Crystal record: Ga5NAs2Sb2 (R3m)

The starting structure is that of GaAs (F-43m), with 1/5 of the As replaced by N and 2/5 of the As replaced by Sb in one ordered arrangement.

Structure relaxed by r2SCAN in our DFT code. Relaxed separately: PBEsol (our DFT code) and the machine-learned potential MACE-MPA-0.

Computing times, on virtual CPUs of a shared AMD EPYC server
Method | k-points | One run
r2SCAN (our DFT code) | 9×9×9 | 2.4 min on 2 CPUs
r2SCAN (VASP) | 9×9×9 | not given
PBEsol (our DFT code) | 9×9×9 | 3 min on 1 CPU
r2SCAN+SOC (our DFT code) | 9×9×9 | 3.2 min on 4 CPUs
HSE06 (our DFT code) | 9×9×9 | 2.5 min on 16 CPUs
MACE-MPA-0 | n/a | under 1 s on 1 CPU
One run is the wall time to compute the 10-atom cell from scratch, at fixed geometry with those k-points, plus any analysis of its bands, orbitals and charges, which differs between methods.

A machine-learned potential finds that this structure, once disturbed, distorts and gains at least 78 meV per atom. The density of states is a broadened average over interpolated bands, and can be 20% or more from the value at the Fermi level itself.

Property | Method and value
Formation energy (eV/atom) | r2SCAN gives −0.105, PBEsol gives −0.019, MACE-MPA-0 gives −0.059
Volume per atom (Å³) | r2SCAN gives 22.82, PBEsol gives 22.62, MACE-MPA-0 gives 23.84
Density of states at E_F (states/eV per atom) | r2SCAN gives 0.12, PBEsol gives 0.14

It has no band gap in r2SCAN. It has none in HSE06 either. MS1 in the program VASP has no result, as its relaxation didn't settle in 14 steps.

At 0 K, MACE-MPA-0 finds it unstable against strain.

data_Ga5NAs2Sb2
_symmetry_space_group_name_H-M 'R3m'
_symmetry_Int_Tables_number 160
_cell_length_a 4.005
_cell_length_b 4.005
_cell_length_c 49.282
_cell_angle_alpha 90
_cell_angle_beta 90
_cell_angle_gamma 120
loop_
_atom_site_label
_atom_site_fract_x
_atom_site_fract_y
_atom_site_fract_z
N1 0 0 0.2469
Ga1 0 0 0.9988
Ga2 0 0 0.3984
Ga3 0 0 0.8078
Ga4 0 0 0.2077
Ga5 0 0 0.5895
As1 0 0 0.0483
As2 0 0 0.8567
Sb1 0 0 0.4521
Sb2 0 0 0.6437